Computed properties of MnCo3 (P4/mmm)

MnCo3 was derived from MnFe3 (Cmmm; itself made from Fe by substitution) by relaxing it anew from a structure of space group P4/mmm, then replacing Fe by Co.

Method
VASP relaxed the cell in PBEsol, with PBE PAW potentials (Mn_pv, Co), a 500 eV cutoff, Gaussian smearing of 0.1 eV. A copy was also relaxed with the machine-learned potential PET-OMat-S.

Computing times, on virtual CPUs of a shared server
Method | k-points | One run
PBEsol (VASP) | 13×13×6 | 2.8 min on 1 CPU
PET-OMat-S | n/a | under 1 s on 1 CPU
One run is the wall time to compute the 4-atom cell from scratch, at fixed geometry with those k-points, plus any analysis of its bands, orbitals and charges, which differs between methods.

The density of states is a broadened average over interpolated bands, and can be 20% or more from the value at the Fermi level itself. The formation energy's elemental references include antiferromagnetic fcc Mn. The Fermi velocity is from interpolated bands, which at times puts it 10 to 20% too low. Bulk MnCo3 was computed with parallel spins. At its relaxed geometry under PBEsol, the lower of two antiparallel starts ends about 65 meV per magnetic atom higher, and no other order was tried.

Structure
The crystal is tetragonal (P4/mmm). Its primitive cell in fractional coordinates:
a, b, c = 2.776, 2.776, 5.694 Å; α, β, γ = 90°, 90°, 90°
Mn 0.5 0.5 0.5
Co 0 0 0.7542
Co 0 0 0.2458
Co 0.5 0.5 0

Properties
Formation energy (eV/atom): PBEsol gives 0.093, PET-OMat-S gives 0.029
Spin moment per atom (μB): PBEsol gives 2.03
Volume per atom (Å³): PBEsol gives 10.97, PET-OMat-S gives 11.42
Bulk modulus (GPa): PET-OMat-S gives 148
Density of states at E_F (states/eV per atom): PBEsol gives 1.22
Mean Fermi velocity (10⁵ m/s): PBEsol gives 2.0

It has no band gap in PBEsol, and the states at the Fermi level are mainly Co d and Mn d. The force field MEAM disagrees on the bulk modulus, giving 187 GPa.

Experiment
A sample of this composition has been made, with a cell that fits Im-3m (quoted by Kunimatsu et al., 2020).

Stability
At 0 K, PET-OMat-S finds no imaginary vibration in a supercell of 16 atoms. In PBEsol it is unstable against its elements.